Computed properties of Rb2AgRhCl6 (Fm-3m)

The starting structure is a calculated one from the Open Quantum Materials Database.

Structure relaxed by r2SCAN in the program VASP. Also run on that structure: the hybrid HSE06 (Quantum ESPRESSO). Relaxed separately: PBEsol (VASP).

Computing times, on virtual CPUs of a shared AMD EPYC server
Method | k-points | One run
r2SCAN (VASP) | 4×4×4 | not given
PBEsol (VASP) | 4×4×4 | not given
MS-B86bl (VASP) | 4×4×4 | not given
HSE06 (Quantum ESPRESSO) | 2×2×2 | 8.7 min on 6 CPUs
HSE12s (VASP) | 2×2×2 | not given
One run is the wall time to compute the 10-atom cell from scratch, at fixed geometry with those k-points, plus any analysis of its bands, orbitals and charges, which differs between methods.

The crystal is cubic (Fm-3m). Its primitive cell in JSON:
{"lattice_angstrom": [[0.0, 5.0197, 5.0197], [5.0197, 0.0, 5.0197], [5.0197, 5.0197, 0.0]], "species": ["Cl", "Cl", "Cl", "Cl", "Cl", "Cl", "Rb", "Rb", "Rh", "Ag"], "fractional": [[0.7359, 0.2641, 0.2641], [0.2641, 0.7359, 0.7359], [0.2641, 0.7359, 0.2641], [0.7359, 0.2641, 0.7359], [0.2641, 0.2641, 0.7359], [0.7359, 0.7359, 0.2641], [0.25, 0.25, 0.25], [0.75, 0.75, 0.75], [0.5, 0.5, 0.5], [0.0, 0.0, 0.0]]}

Band gap (eV): r2SCAN gives 1.02, HSE06 gives 2.16, PBEsol gives 0.47
Formation energy (eV/atom): r2SCAN gives −1.405, PBEsol gives −1.197
Volume per atom (Å³): r2SCAN gives 25.30, PBEsol gives 24.28
Bulk modulus (GPa): PBEsol gives 40
Harmonic-mean electron mass (m_e): r2SCAN gives 0.461, PBEsol gives 0.408
Harmonic-mean hole mass (m_e): r2SCAN gives 2.69, PBEsol gives 2.42

In r2SCAN the gap is direct; the valence edge is mainly Rh d and Cl p.

At 0 K, PBEsol finds it unstable, with imaginary vibration at the zone centre (down to 29i cm⁻¹).